Computed properties of Cr6NiPt (Pm-3)

This crystal was derived from Cr3Pt (Pm-3n) by making a 1 + 1 superlattice of Pt and Cu (001) planes, then replacing Cu by Ni.

How was it computed?
r2SCAN: meta-GGA DFT (our DFT code), gave the structure
HSE06: hybrid DFT (our DFT code), relaxed for itself
PBEsol: plane-wave DFT (our DFT code), relaxed for itself
SevenNet-0: machine-learned potential, relaxed for itself

Computing times, on virtual CPUs of a shared Intel Xeon server
Method | k-points | One run
r2SCAN (our DFT code) | 8×8×8 | 62 s on 1 CPU
PBEsol (our DFT code) | 8×8×8 | 30 s on 1 CPU
MGGAC (VASP) | 8×8×8 | not given
r2SCAN+rVV10 (VASP) | 8×8×8 | not given
HSE06 (our DFT code) | 7×7×7 | 40 s on 6 CPUs
SevenNet-0 | n/a | under 1 s on 1 CPU
One run is the wall time to compute the 8-atom cell from scratch, at fixed geometry with those k-points, plus any analysis of its bands, orbitals and charges, which differs between methods.

The properties listed below are for a state with no moment on Cr or Ni. HSE06 tends to make a metal's bands too wide and its moments too large, so a GGA is often nearer to measurement. The density of states is a broadened average over interpolated bands, and can be 20% or more from the value at the Fermi level itself. A review of the runs doubts the formation energy from r2SCAN (our DFT code), r2SCAN+rVV10 (VASP) and HSE06 (our DFT code), as the reference from which the result counts may be unsound.

Where are the atoms?
Cubic, Pm-3 (No. 200), with a = 4.562 Å
Cr 6f (0, 1/2, 0.227)
Ni 1a (0, 0, 0)
Pt 1b (1/2, 1/2, 1/2)

What does the calculation predict?
Property | Method and value
Formation energy (eV/atom) | r2SCAN gives 0.248, HSE06 gives 0.943, PBEsol gives 0.014, SevenNet-0 gives −0.067
Volume per atom (Å³) | r2SCAN gives 11.87, HSE06 gives 11.72, PBEsol gives 11.70, SevenNet-0 gives 12.10
Bulk modulus (GPa) | r2SCAN gives 254, HSE06 gives 255, PBEsol gives 265, SevenNet-0 gives 221
Density of states at E_F (states/eV per atom) | r2SCAN gives 1.40, HSE06 gives 0.74, PBEsol gives 1.50
Shear modulus (GPa) | r2SCAN gives 92, PBEsol gives 97, SevenNet-0 gives 44
Debye temperature from elasticity (K) | r2SCAN gives 447, PBEsol gives 458, SevenNet-0 gives 314
Highest phonon at Γ (cm⁻¹) | HSE06 gives 309, PBEsol gives 275, SevenNet-0 gives 239

It has no band gap in r2SCAN, and the states at the Fermi level are mainly Cr d. It has none in HSE06 either.

What is known of its stability?
At 0 K, PBEsol finds no imaginary vibration at the zone centre. In r2SCAN it is unstable against its elements.